Relaxed structures from a DFT study of interstitial B in Sc2O3 (Ia-3)

They can include metastable forms and reference structures, such as a clean host or a free molecule. Learned potentials proposed many of the starting structures, and made any amorphous part.

A periodic cell (BO48Sc32, charge +2, net moment 1 μB), relaxed in DD-RSH-CAM:
81
Lattice="0 0 -9.8336 0 9.8336 0 9.8336 0 0" pbc="T T T"
Sc 2.44 2.781 -9.832
Sc 4.868 4.928 -9.821
Sc 2.467 7.7 -9.83
O 3.623 1.298 -8.908
O 6.257 3.645 -8.918
O 1.329 6.263 -8.864
O 8.421 8.474 -8.913
O 6.361 0.994 -8.502
O 0.884 3.545 -8.545
O 8.484 5.751 -8.542
O 5.822 6.303 -8.519
O 3.98 8.447 -8.544
O 3.576 3.965 -8.444
O 1.285 9.087 -8.332
O 9.441 0.951 -8.208
Sc 4.936 2.513 -7.741
Sc 9.676 7.206 -7.678
B 0.472 0.05 -7.409
Sc 3.023 0.017 -7.382
Sc 2.079 4.933 -7.377
Sc 7.683 9.788 -7.364
Sc 7.003 4.978 -7.341
Sc 9.806 2.608 -6.971
Sc 4.893 7.336 -7.001
O 9.527 8.98 -6.592
O 1.283 0.878 -6.495
O 8.504 4.011 -6.283
O 3.565 5.863 -6.3
O 6.27 8.866 -6.266
O 3.992 1.4 -6.206
O 5.834 3.546 -6.218
O 0.921 6.284 -6.187
O 1.358 3.593 -5.855
O 3.572 8.548 -5.851
O 8.419 1.344 -5.832
O 6.168 6.181 -5.799
Sc 2.49 2.132 -4.905
Sc 7.334 2.824 -4.906
Sc 4.845 4.894 -4.912
Sc 9.781 4.952 -4.9
Sc 2.429 7.047 -4.915
Sc 7.245 7.572 -4.852
Sc 4.937 9.832 -4.887
Sc 9.779 0.079 -4.775
O 6.284 1.29 -3.953
O 3.477 3.606 -3.966
O 8.403 6.191 -3.928
O 1.353 8.57 -3.947
O 0.962 1.423 -3.658
O 8.857 3.531 -3.612
O 3.922 6.288 -3.613
O 5.806 8.446 -3.602
O 8.498 8.869 -3.61
O 3.613 0.945 -3.547
O 6.155 3.967 -3.522
O 1.258 5.877 -3.527
Sc 4.872 2.474 -2.814
Sc 9.816 7.345 -2.809
Sc 2.769 4.918 -2.451
Sc 7.678 4.905 -2.452
Sc 2.139 9.832 -2.458
Sc 6.987 9.807 -2.483
Sc 9.829 2.487 -2.111
Sc 4.883 7.352 -2.109
O 1.277 3.952 -1.383
O 6.158 5.847 -1.38
O 3.617 8.885 -1.365
O 8.489 0.947 -1.333
O 5.811 1.383 -1.325
O 3.94 3.539 -1.289
O 8.861 6.294 -1.313
O 0.959 8.401 -1.272
O 1.354 1.263 -0.974
O 8.432 3.607 -0.956
O 6.286 8.534 -0.966
O 3.48 6.222 -0.926
Sc 7.205 2.188 -0.147
Sc 9.779 9.743 -0.148
Sc 9.817 4.925 -0.034
Sc 7.338 6.992 -0.017
Sc 4.933 9.805 -0.032

A periodic cell (BO48Sc32, charge +1), relaxed in DD-RSH-CAM:
81
Lattice="0 0 -9.8336 0 9.8336 0 9.8336 0 0" pbc="T T T"
Sc 7.333 2.085 -9.777
Sc 2.488 2.83 -9.831
Sc 0.011 4.954 -9.817
Sc 7.381 7.037 -9.832
Sc 9.826 9.78 -9.769
O 3.539 1.309 -8.891
O 6.307 3.624 -8.878
O 1.366 6.26 -8.948
O 8.444 8.531 -8.863
O 0.935 3.536 -8.621
O 5.886 6.305 -8.553
O 8.901 1.384 -8.497
O 3.666 3.997 -8.518
O 3.975 8.466 -8.544
O 6.201 0.942 -8.437
O 8.552 5.865 -8.441
O 1.3 8.891 -8.419
Sc 4.903 2.475 -7.743
Sc 0.006 7.368 -7.727
Sc 2.226 5.02 -7.492
Sc 2.817 0.017 -7.368
Sc 7.714 0.002 -7.361
Sc 7.048 4.927 -7.379
Sc 0.063 2.488 -7.001
Sc 4.953 7.404 -7.041
O 8.577 3.97 -6.261
O 3.685 5.924 -6.32
O 6.217 8.897 -6.27
O 1.305 0.951 -6.241
O 3.992 1.403 -6.223
O 5.857 3.543 -6.227
O 1.677 3.727 -6.166
O 1.002 6.346 -6.236
O 8.879 8.421 -6.206
O 6.329 6.212 -5.871
O 3.541 8.565 -5.869
O 8.432 1.264 -5.84
Sc 2.492 2.248 -5.023
Sc 7.28 2.763 -4.984
Sc 0.165 4.903 -5.031
Sc 9.799 9.736 -4.975
Sc 4.885 0.004 -4.907
Sc 4.935 4.953 -4.925
Sc 2.5 7.052 -4.927
Sc 7.368 7.694 -4.898
B 0.156 2.614 -4.143
O 6.251 1.289 -3.977
O 3.571 3.665 -3.986
O 8.499 6.114 -3.979
O 1.388 8.584 -3.965
O 6.268 3.964 -3.562
O 1.33 5.87 -3.568
O 3.995 6.319 -3.629
O 5.856 8.457 -3.613
O 3.52 1.002 -3.548
O 0.638 1.472 -3.534
O 8.905 3.194 -3.521
O 8.533 8.848 -3.532
Sc 4.902 2.464 -2.818
Sc 0.008 7.346 -2.819
Sc 2.817 4.93 -2.466
Sc 7.712 4.938 -2.438
Sc 2.119 9.81 -2.424
Sc 7.018 9.828 -2.45
Sc 4.92 7.385 -2.109
Sc 9.786 2.416 -1.735
O 1.294 3.978 -1.381
O 6.234 5.868 -1.414
O 3.616 8.911 -1.402
O 8.502 0.891 -1.271
O 5.847 1.382 -1.296
O 3.984 3.552 -1.321
O 8.882 6.307 -1.305
O 0.946 8.442 -1.291
O 1.397 1.259 -0.899
O 8.413 3.642 -0.893
O 3.554 6.227 -0.944
O 6.293 8.541 -0.939
Sc 4.913 0.007 0
Sc 4.95 4.921 -0.028
Sc 2.466 7.744 -0.01

A periodic cell (BO48Sc32, net moment 1 μB), relaxed in DD-RSH-CAM:
81
Lattice="0 0 -9.8336 0 9.8336 0 9.8336 0 0" pbc="T T T"
Sc 9.788 0.206 -9.754
Sc 2.434 2.801 -9.826
O 3.609 1.31 -8.951
O 6.253 3.677 -8.931
O 1.37 6.276 -8.898
O 8.485 8.582 -8.902
O 8.604 1.675 -8.659
O 0.925 3.622 -8.598
O 5.87 6.319 -8.56
O 4.03 8.435 -8.577
O 6.166 0.941 -8.472
O 3.606 3.99 -8.476
O 8.532 5.877 -8.473
O 1.371 8.877 -8.152
Sc 4.944 2.49 -7.774
Sc 9.782 7.333 -7.69
B 0.828 0.267 -7.579
Sc 3.126 0.004 -7.396
Sc 7.783 0.059 -7.41
Sc 2.1 4.915 -7.398
Sc 7.025 4.922 -7.4
Sc 9.785 2.438 -7.207
Sc 4.968 7.364 -7.021
O 1.396 0.595 -6.283
O 8.529 4.008 -6.328
O 3.628 5.857 -6.317
O 6.247 8.907 -6.315
O 4.02 1.41 -6.218
O 5.868 3.546 -6.245
O 0.948 6.262 -6.217
O 8.871 8.387 -6.162
O 8.499 1.311 -5.863
O 1.381 3.522 -5.936
O 6.306 6.207 -5.869
O 3.63 8.519 -5.841
Sc 7.398 2.825 -4.955
Sc 2.482 2.096 -4.92
Sc 0.007 4.888 -4.945
Sc 4.915 4.914 -4.943
Sc 2.47 7.03 -4.931
Sc 7.381 7.709 -4.921
Sc 4.975 9.828 -4.904
Sc 9.787 9.794 -4.87
O 6.326 1.305 -3.998
O 3.517 3.614 -4.01
O 8.476 6.211 -3.987
O 1.39 8.527 -3.938
O 0.947 1.385 -3.675
O 8.889 3.545 -3.662
O 3.632 0.945 -3.552
O 6.206 3.984 -3.563
O 1.307 5.855 -3.553
O 3.984 6.296 -3.639
O 5.877 8.46 -3.627
O 8.55 8.878 -3.509
Sc 4.911 2.471 -2.844
Sc 0.024 7.379 -2.786
Sc 7.045 0.019 -2.469
Sc 2.81 4.918 -2.476
Sc 7.714 4.95 -2.498
Sc 2.103 0.009 -2.446
Sc 9.829 2.495 -2.153
Sc 4.921 7.388 -2.133
O 8.532 1.015 -1.427
O 5.822 1.377 -1.36
O 1.293 3.999 -1.41
O 6.2 5.887 -1.404
O 3.631 8.893 -1.406
O 3.975 3.552 -1.321
O 8.879 6.339 -1.311
O 0.958 8.498 -1.214
O 1.376 1.338 -0.998
O 8.438 3.693 -1.013
O 3.511 6.238 -0.961
O 6.324 8.558 -0.972
Sc 7.282 2.222 -0.114
Sc 4.961 0.019 -0.049
Sc 4.894 4.95 -0.023
Sc 0.001 4.957 -0.045
Sc 7.384 7.06 -0.019
Sc 2.479 7.729 -0.025

A periodic cell (BO48Sc32, charge -1), relaxed in DD-RSH-CAM:
81
Lattice="0 0 -9.8336 0 9.8336 0 9.8336 0 0" pbc="T T T"
Sc 2.403 2.772 -9.782
Sc 9.831 0.222 -9.69
O 3.667 1.326 -8.991
O 6.261 3.681 -8.934
O 1.373 6.27 -8.901
O 8.469 8.57 -8.911
O 8.632 1.69 -8.668
O 0.915 3.65 -8.589
O 5.864 6.323 -8.56
O 4.033 8.452 -8.586
O 6.199 0.948 -8.481
O 3.604 3.985 -8.466
O 8.529 5.881 -8.475
O 1.368 8.835 -8.161
Sc 4.963 2.488 -7.781
Sc 9.784 7.362 -7.692
B 0.834 0.279 -7.571
Sc 3.064 0.07 -7.451
Sc 7.829 0.062 -7.411
Sc 2.091 4.918 -7.397
Sc 7.028 4.93 -7.396
Sc 0.008 2.369 -7.214
Sc 4.953 7.392 -7.026
O 8.521 4.028 -6.315
O 3.622 5.862 -6.318
O 6.243 8.908 -6.316
O 1.415 0.562 -6.214
O 4.02 1.429 -6.235
O 5.868 3.554 -6.248
O 0.948 6.265 -6.215
O 8.844 8.346 -6.143
O 1.386 3.52 -5.929
O 6.292 6.212 -5.868
O 8.477 1.319 -5.841
O 3.618 8.521 -5.842
Sc 7.401 2.831 -4.96
Sc 0.004 4.883 -4.951
Sc 2.472 2.077 -4.927
Sc 4.907 4.915 -4.949
Sc 2.469 7.036 -4.934
Sc 7.366 7.705 -4.915
Sc 4.965 9.831 -4.932
Sc 9.784 9.789 -4.908
O 6.317 1.31 -4.001
O 3.513 3.612 -4.009
O 8.469 6.207 -3.982
O 1.385 8.517 -3.933
O 0.938 1.381 -3.67
O 8.887 3.545 -3.657
O 3.626 0.941 -3.56
O 6.201 3.988 -3.563
O 3.982 6.293 -3.637
O 5.863 8.466 -3.63
O 1.302 5.85 -3.548
O 8.546 8.872 -3.506
Sc 4.904 2.468 -2.847
Sc 0.022 7.384 -2.784
Sc 2.094 0.003 -2.45
Sc 7.052 0.024 -2.477
Sc 2.804 4.908 -2.467
Sc 7.714 4.949 -2.496
Sc 9.83 2.482 -2.154
Sc 4.916 7.391 -2.133
O 8.536 1.016 -1.423
O 5.831 1.377 -1.368
O 1.289 3.991 -1.4
O 6.195 5.884 -1.405
O 3.635 8.895 -1.408
O 3.98 3.553 -1.321
O 8.875 6.34 -1.311
O 0.969 8.49 -1.214
O 1.386 1.335 -1.017
O 8.437 3.695 -1.014
O 3.511 6.236 -0.96
O 6.33 8.554 -0.986
Sc 7.295 2.214 -0.117
Sc 4.982 0.014 -0.047
Sc 4.885 4.944 -0.021
Sc 0.001 4.961 -0.037
Sc 7.384 7.062 -0.015
Sc 2.476 7.734 -0.01

A periodic cell (BO48Sc32, charge +2, net moment 1 μB), relaxed in DD-RSH-CAM:
81
Lattice="0 0 -9.8336 0 9.8336 0 9.8336 0 0" pbc="T T T"
Sc 4.859 4.927 -9.818
O 3.605 1.286 -8.913
O 6.246 3.639 -8.903
O 1.367 6.258 -8.899
O 8.423 8.475 -8.901
O 3.978 8.446 -8.552
O 6.351 0.999 -8.496
O 0.87 3.544 -8.547
O 8.515 5.808 -8.466
O 5.824 6.293 -8.519
O 3.565 3.953 -8.442
O 1.251 9.042 -8.307
O 9.433 0.926 -8.192
Sc 9.807 7.235 -7.783
Sc 4.912 2.501 -7.739
B 0.435 0.008 -7.383
Sc 3.002 0.006 -7.385
Sc 2.094 4.919 -7.377
Sc 6.984 4.917 -7.373
Sc 7.658 9.804 -7.346
Sc 9.807 2.591 -6.974
Sc 4.921 7.346 -7.011
O 9.47 8.92 -6.576
O 1.248 0.825 -6.476
O 8.516 4.009 -6.293
O 3.578 5.876 -6.304
O 6.278 8.844 -6.254
O 3.957 1.41 -6.222
O 5.835 3.537 -6.222
O 0.889 6.284 -6.221
O 1.37 3.579 -5.869
O 6.26 6.179 -5.877
O 3.575 8.554 -5.863
O 8.411 1.337 -5.833
Sc 4.936 0.037 -4.906
Sc 2.493 2.136 -4.894
Sc 7.338 2.833 -4.904
Sc 4.897 4.937 -4.893
Sc 9.825 4.915 -4.887
Sc 2.436 7.055 -4.924
Sc 9.745 0.058 -4.757
Sc 7.127 7.529 -4.638
O 6.284 1.325 -3.962
O 3.491 3.624 -3.977
O 8.507 6.206 -4.006
O 1.341 8.571 -3.953
O 0.94 1.42 -3.659
O 3.602 0.971 -3.552
O 8.86 3.54 -3.614
O 3.908 6.302 -3.634
O 5.715 8.586 -3.56
O 8.47 8.862 -3.55
O 6.161 3.964 -3.525
O 1.284 5.867 -3.541
Sc 4.871 2.488 -2.822
Sc 0 7.343 -2.818
Sc 2.145 0 -2.464
Sc 6.964 0.011 -2.469
Sc 2.777 4.921 -2.46
Sc 7.654 4.976 -2.499
Sc 9.81 2.498 -2.107
Sc 4.96 7.306 -2.15
O 1.268 3.961 -1.383
O 3.625 8.891 -1.377
O 8.481 0.97 -1.313
O 5.798 1.395 -1.322
O 3.927 3.533 -1.289
O 6.173 5.796 -1.301
O 8.862 6.308 -1.312
O 0.966 8.408 -1.27
O 1.345 1.263 -0.975
O 3.502 6.213 -0.95
O 6.303 8.526 -0.958
O 8.416 3.626 -0.948
Sc 7.191 2.201 -0.151
Sc 9.771 9.75 -0.153
Sc 2.516 7.699 -0.051
Sc 2.431 2.778 -0.006
Sc 9.795 4.907 -0.046
Sc 7.335 6.995 0.001
Sc 4.928 9.796 -0.045

A periodic cell (BO48Sc32, charge +2, net moment 1 μB), relaxed in HSE06:
81
Lattice="0 0 -9.8336 0 9.8336 0 9.8336 0 0" pbc="T T T"
Sc 7.321 2.092 -9.811
Sc 0.002 4.948 -9.813
Sc 0.028 9.804 -9.815
O 3.526 1.31 -8.932
O 6.293 3.621 -8.92
O 1.393 6.23 -8.948
O 8.445 8.512 -8.941
O 3.656 4.036 -8.572
O 5.859 6.317 -8.599
O 3.991 8.447 -8.595
O 6.186 0.915 -8.482
O 0.967 3.563 -8.485
O 8.545 5.878 -8.46
O 1.297 8.869 -8.458
O 8.84 1.336 -8.396
Sc 4.856 2.492 -7.751
Sc 0.027 7.349 -7.766
Sc 2.258 4.981 -7.502
Sc 7.65 9.687 -7.54
Sc 7.006 4.93 -7.419
Sc 2.844 9.816 -7.416
Sc 0.047 2.471 -7.072
Sc 4.928 7.382 -7.069
O 1.358 0.919 -6.337
O 4.088 1.294 -6.266
O 8.489 4.002 -6.34
O 3.644 5.897 -6.345
O 8.892 8.492 -6.258
O 6.223 8.882 -6.319
O 5.816 3.547 -6.245
O 0.961 6.229 -6.25
O 6.309 6.22 -5.892
O 3.531 8.521 -5.887
O 8.874 1.616 -5.314
O 0.862 3.254 -5.23
Sc 2.629 2.151 -5.073
Sc 4.885 4.936 -4.965
Sc 9.746 5.064 -4.974
Sc 0.098 9.68 -4.975
Sc 7.22 2.862 -4.95
Sc 2.486 7.021 -4.932
Sc 7.348 7.726 -4.921
Sc 4.906 9.797 -4.93
B 9.784 2.425 -4.45
O 6.296 1.284 -4.037
O 3.544 3.65 -4.002
O 8.4 6.175 -3.955
O 1.443 8.564 -3.958
O 3.959 6.312 -3.659
O 3.578 0.966 -3.582
O 0.758 1.502 -3.631
O 8.951 3.341 -3.632
O 6.235 3.978 -3.555
O 1.26 5.881 -3.56
O 5.881 8.444 -3.641
O 8.577 8.866 -3.558
Sc 4.901 2.454 -2.838
Sc 0.003 7.375 -2.779
Sc 7.053 0.002 -2.477
Sc 2.787 4.915 -2.488
Sc 2.133 0.009 -2.448
Sc 7.701 4.926 -2.426
Sc 4.914 7.383 -2.146
Sc 9.817 2.453 -1.89
O 1.283 3.987 -1.352
O 6.222 5.865 -1.447
O 3.615 8.913 -1.442
O 8.537 0.922 -1.3
O 5.867 1.397 -1.336
O 3.973 3.526 -1.348
O 8.893 6.291 -1.301
O 0.943 8.466 -1.297
O 3.537 6.217 -0.991
O 6.301 8.547 -0.975
O 1.391 1.29 -0.931
O 8.429 3.629 -0.919
Sc 4.938 4.921 -0.073
Sc 4.908 0.012 -0.048
Sc 2.498 2.835 -0.022
Sc 7.359 7.017 -0.045
Sc 2.482 7.727 -0.036

A periodic cell (BO48Sc32, charge +2, net moment 1 μB), relaxed in DD-RSH-CAM:
81
Lattice="0 0 -9.8336 0 9.8336 0 9.8336 0 0" pbc="T T T"
Sc 7.319 2.096 -9.812
Sc 0.001 4.947 -9.815
Sc 0.029 9.801 -9.817
O 3.532 1.313 -8.929
O 6.287 3.617 -8.915
O 1.387 6.234 -8.948
O 8.452 8.507 -8.945
O 3.654 4.035 -8.584
O 5.866 6.31 -8.594
O 3.985 8.453 -8.591
O 6.189 0.915 -8.494
O 0.968 3.57 -8.477
O 8.544 5.878 -8.466
O 1.299 8.867 -8.463
O 8.841 1.331 -8.387
Sc 0.025 7.349 -7.765
Sc 4.855 2.492 -7.747
Sc 7.644 9.678 -7.554
Sc 2.266 4.99 -7.512
Sc 7.011 4.927 -7.416
Sc 2.842 9.819 -7.413
Sc 0.046 2.471 -7.063
Sc 4.928 7.382 -7.071
O 1.36 0.92 -6.326
O 4.081 1.293 -6.266
O 8.489 4.003 -6.328
O 3.645 5.905 -6.346
O 0.963 6.222 -6.254
O 8.889 8.504 -6.262
O 6.227 8.881 -6.32
O 5.822 3.551 -6.245
O 6.304 6.221 -5.894
O 3.537 8.521 -5.89
O 8.879 1.625 -5.308
O 0.855 3.24 -5.22
Sc 2.629 2.155 -5.071
Sc 4.883 4.936 -4.969
Sc 9.757 5.056 -4.97
Sc 0.089 9.688 -4.969
Sc 7.224 2.864 -4.945
Sc 2.488 7.022 -4.935
Sc 7.347 7.724 -4.924
Sc 4.909 9.8 -4.936
B 9.783 2.422 -4.446
O 6.286 1.292 -4.035
O 3.555 3.645 -3.998
O 8.41 6.173 -3.958
O 1.431 8.563 -3.959
O 3.958 6.307 -3.66
O 3.572 0.968 -3.586
O 0.743 1.502 -3.629
O 8.957 3.335 -3.633
O 6.241 3.978 -3.559
O 1.263 5.885 -3.565
O 5.882 8.451 -3.641
O 8.571 8.86 -3.562
Sc 4.901 2.456 -2.833
Sc 0.003 7.373 -2.78
Sc 7.049 0.004 -2.479
Sc 2.789 4.917 -2.491
Sc 2.136 0.002 -2.448
Sc 7.699 4.93 -2.425
Sc 4.915 7.383 -2.149
Sc 9.816 2.451 -1.889
O 6.225 5.868 -1.441
O 3.614 8.908 -1.436
O 8.534 0.926 -1.291
O 5.869 1.39 -1.336
O 3.969 3.533 -1.349
O 1.287 3.982 -1.344
O 8.891 6.287 -1.304
O 0.944 8.468 -1.301
O 3.544 6.221 -0.995
O 6.296 8.545 -0.978
O 1.386 1.29 -0.936
O 8.434 3.627 -0.925
Sc 4.939 4.922 -0.073
Sc 4.906 0.011 -0.048
Sc 2.498 2.831 -0.022
Sc 7.36 7.016 -0.045
Sc 2.48 7.727 -0.037

A periodic cell (BO48Sc32, atomic moments summing to 0.6 μB), relaxed in r2SCAN:
81
Lattice="0 0 -9.8336 0 9.8336 0 9.8336 0 0" pbc="T T T"
Sc 7.362 2.106 -9.784
Sc 2.494 2.857 -9.807
Sc 0.011 4.968 -9.792
Sc 7.389 7.047 -9.833
Sc 9.832 9.82 -9.775
O 3.53 1.321 -8.881
O 6.333 3.648 -8.877
O 1.378 6.28 -8.945
O 8.445 8.551 -8.88
O 0.937 3.547 -8.59
O 5.88 6.333 -8.557
O 3.992 8.468 -8.55
O 8.911 1.412 -8.512
O 3.679 4.022 -8.485
O 6.201 0.947 -8.43
O 8.56 5.886 -8.416
O 1.301 8.918 -8.408
Sc 4.915 2.485 -7.727
Sc 0.016 7.387 -7.707
Sc 2.217 5.043 -7.472
Sc 2.825 0.036 -7.35
Sc 7.712 0.004 -7.367
Sc 7.061 4.938 -7.366
Sc 0.059 2.492 -6.977
Sc 4.954 7.416 -7.034
O 1.303 0.937 -6.259
O 8.585 3.99 -6.274
O 3.694 5.926 -6.32
O 6.208 8.914 -6.278
O 4.012 1.42 -6.21
O 5.865 3.55 -6.215
O 1.009 6.359 -6.214
O 8.871 8.405 -6.197
O 1.686 3.734 -6.138
O 8.389 1.248 -5.87
O 6.346 6.22 -5.866
O 3.535 8.579 -5.856
Sc 2.431 2.266 -4.951
Sc 7.325 2.778 -4.976
Sc 0.205 4.835 -4.96
Sc 9.795 9.769 -4.975
Sc 4.888 0.026 -4.902
Sc 4.949 4.96 -4.916
Sc 2.494 7.066 -4.917
Sc 7.378 7.696 -4.888
B 0.267 2.664 -4.093
O 6.28 1.296 -3.97
O 3.599 3.68 -3.991
O 8.492 6.125 -3.974
O 1.399 8.594 -3.976
O 8.879 3.249 -3.555
O 4.005 6.336 -3.624
O 5.855 8.459 -3.615
O 3.537 1.01 -3.524
O 0.609 1.37 -3.53
O 6.263 3.983 -3.541
O 1.336 5.903 -3.524
O 8.535 8.861 -3.515
Sc 4.915 2.479 -2.815
Sc 0.011 7.36 -2.817
Sc 2.814 4.914 -2.474
Sc 2.098 0.007 -2.436
Sc 7.03 0.014 -2.445
Sc 7.729 4.937 -2.446
Sc 4.921 7.398 -2.106
Sc 0.009 2.484 -1.783
O 6.231 5.878 -1.423
O 3.622 8.934 -1.414
O 8.527 0.916 -1.306
O 5.856 1.415 -1.284
O 3.999 3.548 -1.302
O 1.309 4.046 -1.326
O 8.896 6.333 -1.287
O 0.936 8.459 -1.284
O 1.427 1.294 -0.887
O 8.418 3.668 -0.883
O 3.547 6.234 -0.931
O 6.306 8.564 -0.922
Sc 4.91 0.034 -0.004
Sc 4.959 4.933 -0.024
Sc 2.469 7.77 -0.01
